Relaxed structures: SnSi5C6

In SnSi5C6, every Sn atom was replaced by Ge or Pb. Each began in the structure of SnSi5C6, and the atoms and the lattice relaxed within its symmetry.

SnSi5C6 (Pmm2), relaxed in LDA (GPAW):
{"group": "Pmm2", "cell": {"a": 3.135, "b": 9.448, "c": 4.438}, "sites": [["C", "1a", 0, 0, 0.9395], ["C", "1d", 0.5, 0.5, 0.5071], ["C", "2g", 0, 0.337, 0.0085], ["C", "2h", 0.5, 0.1865, 0.5147], ["Si", "1b", 0, 0.5, 0.7538], ["Si", "2g", 0, 0.1766, 0.7484], ["Si", "2h", 0.5, 0.3404, 0.2538], ["Sn", "1c", 0.5, 0, 0.2489]]}

GeSi5C6 (Pmm2), relaxed in LDA (GPAW):
{"group": "Pmm2", "cell": {"a": 3.092, "b": 9.279, "c": 4.37}, "sites": [["C", "1a", 0, 0, 0.9793], ["C", "1d", 0.5, 0.5, 0.5028], ["C", "2g", 0, 0.3346, 0.003], ["C", "2h", 0.5, 0.1736, 0.5057], ["Ge", "1c", 0.5, 0, 0.2481], ["Si", "1b", 0, 0.5, 0.7513], ["Si", "2g", 0, 0.1702, 0.7494], ["Si", "2h", 0.5, 0.3357, 0.2512]]}

PbSi5C6 (Pmm2), relaxed in LDA (GPAW):
{"group": "Pmm2", "cell": {"a": 3.151, "b": 9.525, "c": 4.469}, "sites": [["C", "1a", 0, 0, 0.9189], ["C", "1d", 0.5, 0.5, 0.5089], ["C", "2g", 0, 0.3381, 0.0106], ["C", "2h", 0.5, 0.193, 0.5199], ["Pb", "1c", 0.5, 0, 0.2511], ["Si", "1b", 0, 0.5, 0.7546], ["Si", "2g", 0, 0.1791, 0.7484], ["Si", "2h", 0.5, 0.3425, 0.2544]]}

GeSi5C6 (Pmm2), held on the lattice of SnSi5C6, relaxed in LDA (GPAW):
{"group": "Pmm2", "cell": {"a": 3.135, "b": 9.448, "c": 4.438}, "sites": [["C", "1a", 0, 0, 0.9793], ["C", "1d", 0.5, 0.5, 0.5024], ["C", "2g", 0, 0.3345, 0.0028], ["C", "2h", 0.5, 0.1736, 0.5056], ["Ge", "1c", 0.5, 0, 0.2479], ["Si", "1b", 0, 0.5, 0.7516], ["Si", "2g", 0, 0.17, 0.7495], ["Si", "2h", 0.5, 0.3356, 0.2515]]}
